Monoclinic In2GaSb3 from first principles

In2GaSb3 was built from In2GaSb3 (Immm; itself made from InSb by substitution) by rearranging the Ga and In atoms into a pattern of space group C2/c.

Our DFT code relaxed the cell in r2SCAN, with our DFT code's soft PAW datasets, plane waves to 500 eV, Gaussian smearing of 0.1 eV. A copy was also relaxed with PBEsol (our DFT code).

Computing times, on virtual CPUs of a shared AMD EPYC server
Method | k-points | One run
r2SCAN (our DFT code) | 7×7×7 | 2.7 min on 2 CPUs
r2SCAN (VASP) | 7×7×7 | not given
PBEsol (our DFT code) | 7×7×7 | 86 s on 2 CPUs
HSE06 (our DFT code) | 7×7×7 | 87 s on 16 CPUs
HSE12s (our DFT code) | 7×7×7 | 86 s on 16 CPUs
One run is the wall time to compute the 12-atom cell from scratch, at fixed geometry with those k-points, plus any analysis of its bands, orbitals and charges, which differs between methods.

A machine-learned potential finds that this structure, once disturbed, distorts and gains at least 17 meV per atom. The density of states is a broadened average over interpolated bands, and can be 20% or more from the value at the Fermi level itself. The k-mesh alone changes the proportions of a cell here by 3.1%, so axial ratios and single lattice constants are uncertain by about that much. The k-mesh alone can make changes of about 3% in the density of states, so its trend here is hardly resolved.

The crystal is monoclinic (C2/c). Its primitive cell in POSCAR format:
In2GaSb3
1.0
4.2347 5.9465 0.0331
-4.2818 5.9847 -0.0335
-2.1667 -2.9733 6.2918
Ga In Sb
2 4 6
Direct
0.0044 0.5 0.0087
0.829 0 0.658
0.4986 0 0.9971
0.3348 0.5 0.6695
0.661 0.5 0.3221
0.1723 0 0.3446
0.0693 0.2485 0.6773
0.608 0.7515 0.6773
0.4167 0.25 0.3333
0.9167 0.75 0.3333
0.764 0.2515 0.9894
0.2254 0.7485 0.9894

At 0 K, the machine-learned potential PET-MAD-S 1.6 finds no imaginary vibration at the zone centre. In r2SCAN another ordering, of space group C2/m, lies 4 meV/atom lower.

Formation energy (eV/atom): r2SCAN gives 0.003, PBEsol gives 0.024
Volume per atom (Å³): r2SCAN gives 26.71, PBEsol gives 26.01
Density of states within 0.4 eV of E_F (states/eV per atom): r2SCAN gives 0.55, PBEsol gives 0.57

It has no band gap in r2SCAN. It has none in HSE06 or HSE12s either.